Crystal record: Ag2CuAl (P4mm)

The starting structure is that of Cu (Fm-3m), with 1/2 of the Cu replaced by Ag and 1/4 of the Cu replaced by Al in one ordered arrangement.

We optimised the atoms and lattice with plane-wave r2SCAN in our DFT code, keeping the symmetry. For comparison we relaxed it with PBEsol (our DFT code).

Computing times, on virtual CPUs of a shared AMD EPYC server
Method | k-points | One run
r2SCAN (our DFT code) | 11×11×5 | 28 s on 1 CPU
r2SCAN (VASP) | 11×11×5 | not given
PBEsol (our DFT code) | 11×11×5 | 19 s on 1 CPU
TM (VASP) | 11×11×5 | not given
r2SCAN+SOC (VASP) | 11×11×5 | not given
HSE03 (our DFT code) | 9×9×4 | 45 s on 2 CPUs
HSE06 (our DFT code) | 9×9×4 | 44 s on 2 CPUs
RPA@r2SCAN (VASP) | n/a | not given
One run is the wall time to compute the 4-atom cell from scratch, at fixed geometry with those k-points, plus any analysis of its bands, orbitals and charges, which differs between methods. The RPA's time for a cell covers about twenty starts of its program, on the primitive cell and several k-meshes, which count as one run.

The plasma energy is the unscreened one, from the bands' slopes on the Fermi surface, which was sampled on a fine grid of its own, and not on the k-mesh. It is not the plasmon's energy, which is shifted by transitions between bands. Among metals that have been measured, Drude fits to optical data mostly come within 10% of such values for simple and noble metals. They are up to about 40% lower for transition metals and their compounds, and lower still for strongly correlated ones. The mean over directions is a root mean square. The product ρλ of resistivity and mean free path follows from the Fermi surface alone, which was sampled on a fine grid of its own, and not on the k-mesh. It assumes one mean free path λ for all electrons, and gives neither ρ nor λ by itself. The smaller it is, the less resistivity a thin film's or wire's surfaces add. As a guide to real films it is rough: among metals that have been measured, fits to resistivity against thickness match it for some, and are larger for most, at times tenfold. The mean over directions is a harmonic one.

The crystal is tetragonal, P4mm (No. 99), with a = 2.997 Å, c = 6.738 Å. Its sites are Al 1b (1/2, 1/2, 0.778); Cu 1a (0, 0, 0.978); Ag 1b (1/2, 1/2, 0.225), 1a (0, 0, 0.519).

At 0 K, PBEsol finds no imaginary vibration in a supercell of 128 atoms. The RPA's numerical error is about 5 meV per atom in a crystal with a clear gap and 15 in one without, or at times three times that, so it doesn't resolve smaller differences. In RPA@r2SCAN (VASP), at the r2SCAN geometry, this crystal's formation energy from the elements is −0.054 eV/atom.

Property | Method and value
Formation energy (eV/atom) | r2SCAN gives −0.059, PBEsol gives −0.088
Volume per atom (Å³) | r2SCAN gives 15.13, PBEsol gives 14.81
Drude plasma energy (mean over directions), in eV | r2SCAN gives 7.61, PBEsol gives 7.63
Resistivity times mean free path, ρλ (mean over directions), in 10⁻¹⁶ Ω m² | r2SCAN gives 10.2, PBEsol gives 9.9

It has no band gap in r2SCAN. It has none in HSE03 or HSE06 either. Local-orbital BLYP in the program SIESTA disagrees on the volume per atom, giving 16.73 Å³. The force field EAM has no result, as it relaxes the crystal to another structure.